Crystal record: Sr2CoZnO2Te2 (P3m1)

Sr2CoZnO2Te2 was derived from Sr2CoZnO2Se2 (P3m1) by replacing Se by Te.

Method
Structure relaxed by HSE06 in the program VASP. Relaxed separately: r2SCAN (VASP), the machine-learned potential MACE-MPA-0 and mBEEF (VASP).

Computing times, on virtual CPUs of a shared Intel Xeon server
Method | k-points | One run
HSE06 (VASP) | 3×3×1 | 11 min on 6 CPUs
r2SCAN (VASP) | 11×11×4 | 4.7 min on 16 CPUs
r2SCAN+rVV10 (VASP) | 11×11×4 | 48 min on 8 CPUs
mBEEF (VASP) | 11×11×4 | 7 min on 16 CPUs
MACE-MPA-0 | n/a | under 1 s on 1 CPU
One run is the wall time to compute the 8-atom cell from scratch, at fixed geometry with those k-points, plus any analysis of its bands, orbitals and charges, which differs between methods. Semilocal runs correct the energies, forces and stresses of HSE06 (VASP) for a coarse k-mesh, and a single run's time leaves them out.

Spin-orbit coupling is left out of the properties listed below, though the crystal holds Te. mBEEF is a meta-GGA that was fitted to molecules, solids and adsorption together. mBEEF typically makes a semiconductor's gap 0.5 eV too narrow. The HSE06 k-mesh is coarse, which can put its gap about 0.1 eV off. The spins were started parallel, and another order may lie lower.

Properties
Property | HSE06 | r2SCAN | MACE-MPA-0 | mBEEF
Band gap (eV) | 1.77 | 0.32 | n/a | 0.18
Formation energy (eV/atom) | −1.750 | −1.723 | n/a | n/a
Spin moment per atom (μB) | 0.38 | 0.37 | n/a | 0.37
Volume per atom (Å³) | 23.52 | 23.22 | 23.53 | 23.59
Bulk modulus (GPa) | n/a | n/a | 47 | n/a

In HSE06 the valence edge is mainly Te p. PBEsol+DMFT in the program w2dynamics has no result, as its self-consistent loop didn't settle.

Stability
At 0 K, MACE-MPA-0 finds no imaginary vibration in a supercell of 32 atoms.

Structure
{"space_group": "P3m1 (No. 156)", "abc_angstrom": [4.194, 4.194, 12.356], "angles": [90, 90, 120], "sites": [["O", "1a", 0, 0, 0.0595], ["O", "1a", 0, 0, 0.5555], ["Co", "1a", 0, 0, 0.2097], ["Zn", "1a", 0, 0, 0.7092], ["Te", "1b", 0.3333, 0.6667, 0.2951], ["Te", "1c", 0.6667, 0.3333, 0.7993], ["Sr", "1b", 0.3333, 0.6667, 0.0108], ["Sr", "1c", 0.6667, 0.3333, 0.5063]]}